Crystal record: WVTe4 (P-6m2)

WVTe4 was modelled from MoVTe4 (P-6m2) by replacing Mo by W.

Method
r2SCAN+rVV10: meta-GGA DFT (our DFT code), gave the structure
HSE06: hybrid DFT (our DFT code), at the r2SCAN+rVV10 geometry
rVV10: plane-wave DFT (our DFT code), relaxed for itself

Computing times, on virtual CPUs of a shared AMD EPYC server
Method | k-points | One run
r2SCAN+rVV10 (our DFT code) | 12×12×3 | 3 min on 1 CPU
rVV10 (our DFT code) | 12×12×3 | 80 s on 1 CPU
revTPSS (VASP) | 12×12×3 | not given
TASK (VASP) | 12×12×3 | not given
r2SCAN0 (our DFT code) | 7×7×2 | 4.2 min on 4 CPUs
HSE06 (our DFT code) | 11×11×3 | 4.1 min on 12 CPUs
PBEsol+DMFT (w2dynamics) | 10×10×2 | not given
One run is the wall time to compute the 6-atom cell from scratch, at fixed geometry with those k-points, plus any analysis of its bands, orbitals and charges, which differs between methods. DMFT's k-points and times are for primitive cells, which can have fewer atoms, and one run covers its bands and all the iterations of its loop.

Spin-orbit coupling is left out of the properties listed below, though the crystal holds Te and W. Bulk WVTe4 was computed with parallel spins. At its relaxed geometry under rVV10, the lower of two antiparallel starts ends within 15 meV per magnetic atom, so the true order is left open. That test may not hold for r2SCAN+rVV10, which finds much larger moments.

Properties
Property | r2SCAN+rVV10 | HSE06 | rVV10
Band gap (eV) | 0.07 | 0.40 | 0.00
Formation energy (eV/atom) | −0.245 | n/a | −0.101
Spin moment per atom (μB) | 0.17 | 0.17 | 0.16
Volume per atom (Å³) | 25.90 | n/a | 26.66

The r2SCAN+rVV10 gap is so narrow that the bands may be crossed or inverted. r2SCAN0 typically makes a semiconductor's gap 0.7 eV too wide. The hybrid r2SCAN0 in our DFT code disagrees on the band gap, giving 1.05 eV. Dynamical mean-field theory (PBEsol+DMFT in w2dynamics; U = 4.9 eV and J = 0.64 eV on V d; a static U of 2 eV on Te p) describes the paramagnet at 600 K. Such results depend on U and J, and some true Mott insulators stay metals. The paramagnet is a metal whose quasiparticles are damped, so its mass enhancement is rough. It has a mass enhancement of 1.7 and unscreened d moments of up to 0.8 μB.

Stability
At 0 K, r2SCAN+rVV10 finds no imaginary vibration at the zone centre.

Structure
The crystal is hexagonal (P-6m2). Its primitive cell in JSON:
{"lattice_angstrom": [[3.0913, 0.0, -1.7848], [-3.0913, 0.0, -1.7848], [0.0, 14.081, 0.0]], "species": ["V", "W", "Te", "Te", "Te", "Te"], "fractional": [[0.0, 0.0, 0.0], [0.3333, 0.6667, 0.5], [0.0, 0.0, 0.373], [0.0, 0.0, 0.627], [0.3333, 0.6667, 0.1238], [0.3333, 0.6667, 0.8762]]}